Tetragonal Mn3Co4Ga from first principles

This crystal was built from Fe3Co4Ga (P4/mmm) by replacing Fe by Mn, then rearranging the Mn and Ga atoms into a pattern of space group I41/amd.

Method
The geometry is from r2SCAN (VASP, 500 eV cutoff) under symmetry constraints. Values from PBEsol (VASP) and the machine-learned potential MACE-MPA-0 follow a separate relaxation.

Computing times, on virtual CPUs of a shared Intel Xeon server
Method | k-points | One run
r2SCAN (VASP) | 6×6×6 | not given
r2SCAN (GPAW) | 6×6×6 | 28 min on 8 CPUs
PBEsol (VASP) | 6×6×6 | not given
MACE-MPA-0 | n/a | under 1 s on 1 CPU
PBEsol+DMFT (w2dynamics) | 6×6×6 | not given
One run is the wall time to compute the 16-atom cell from scratch, at fixed geometry with those k-points, plus any analysis of its bands, orbitals and charges, which differs between methods. DMFT's k-points and times are for primitive cells, which can have fewer atoms, and one run covers its bands and all the iterations of its loop.

r2SCAN tends to overstate a metal's moments. The formation energy's elemental references include antiferromagnetic fcc Mn. The spins were started parallel, and another order may lie lower.

Structure
The crystal is tetragonal (I41/amd). Its primitive cell in extended XYZ format, in Å:
16
Lattice="-4.0208 4.0208 0 -4.0208 -4.0208 0 4.0208 0 5.6578" pbc="T T T"
Mn -4.021 0 5.636
Mn -4.021 0 0.022
Mn 0 0 2.829
Mn -2.01 -2.01 0
Mn -2.01 -2.01 2.851
Mn -2.01 2.01 2.807
Ga -4.021 0 2.829
Ga -2.01 2.01 0
Co -3.995 -2.036 1.414
Co -4.047 2.036 1.414
Co -0.026 1.985 4.243
Co 0.026 -1.985 4.243
Co -6.057 0.026 1.414
Co -1.985 -0.026 1.414
Co 1.985 -0.026 4.243
Co -1.985 0.026 4.243

Stability
At 0 K, MACE-MPA-0 finds no imaginary vibration in a supercell of 64 atoms.

Properties
Method | Formation energy (eV/atom) | Spin moment per atom (μB) | Volume per atom (Å³) | Bulk modulus (GPa)
r2SCAN | −0.197 | 1.51 | 11.43 | n/a
PBEsol | −0.120 | 1.50 | 11.11 | n/a
MACE-MPA-0 | −0.149 | n/a | 11.90 | 176

It has no band gap in r2SCAN, and the states at the Fermi level are mainly Co d and Mn d. Dynamical mean-field theory (PBEsol+DMFT in w2dynamics; U = 7.3 eV and J = 0.88 eV on Co d; U = 6 eV and J = 0.76 eV on Mn d) describes the paramagnet at 600 K. Such results depend on U and J. The paramagnet is a bad metal, in which d electrons of Mn scatter too strongly to form quasiparticles, so it has no mass enhancement. It has unscreened d moments of up to 3.3 μB.